Trigonal B4NP2As from first principles

The starting structure is that of BN (P6_3mc), with 1/2 of the N replaced by P and 1/4 of the N replaced by As in one ordered arrangement.

How was it computed?
r2SCAN: meta-GGA DFT (our DFT code), gave the structure
HSE06: hybrid DFT (our DFT code), relaxed for itself

Computing times, on virtual CPUs of a shared AMD EPYC server
Method | k-points | One run
r2SCAN (our DFT code) | 9×9×3 | 22 s on 1 CPU
r2SCAN (GPAW) | 9×9×3 | not given
TPSS (VASP) | 9×9×3 | not given
r2SCAN0 (our DFT code) | 5×5×2 | 52 s on 1 CPU
HSE06 (our DFT code) | 5×5×2 | 33 s on 1 CPU
One run is the wall time to compute the 8-atom cell from scratch, at fixed geometry with those k-points, plus any analysis of its bands, orbitals and charges, which differs between methods. Semilocal runs correct the energies, forces and stresses of r2SCAN0 (our DFT code) and HSE06 (our DFT code) for a coarse k-mesh, and a single run's time leaves them out.

A machine-learned potential finds that this structure, once disturbed, distorts and gains at least 170 meV per atom. The formation energy's elemental references include orthorhombic P. The HSE06 k-mesh is coarse, which can put its gap about 0.1 eV off.

Where are the atoms?
The crystal is trigonal (P3m1). Its primitive cell in JSON:
{"lattice_angstrom": [[3.1135, 0.0, 0.0], [-1.5567, 2.6963, 0.0], [0.0, 0.0, 10.2803]], "species": ["B", "B", "B", "B", "N", "P", "P", "As"], "fractional": [[0.0, 0.0, 0.5151], [0.6667, 0.3333, 0.2584], [0.0, 0.0, 0.0011], [0.6667, 0.3333, 0.7198], [0.6667, 0.3333, 0.5655], [0.0, 0.0, 0.3241], [0.6667, 0.3333, 0.0659], [0.0, 0.0, 0.8]]}

What does the calculation predict?
Property | Method and value
Band gap (eV) | r2SCAN gives 0.00, HSE06 gives 0.60
Formation energy (eV/atom) | r2SCAN gives −0.148, HSE06 gives −0.137
Volume per atom (Å³) | r2SCAN gives 10.79, HSE06 gives 10.66

It has no band gap in r2SCAN. r2SCAN0 typically makes a semiconductor's gap 0.7 eV too wide. The hybrid r2SCAN0 in our DFT code disagrees on the band gap, giving 1.38 eV.

What is known of its stability?
At 0 K, PBEsol in the program Quantum ESPRESSO finds no imaginary vibration at the zone centre, though the machine-learned potential PET-MAD-S 1.6 finds it unstable, with imaginary vibration in a supercell of 32 atoms (down to 258i cm⁻¹).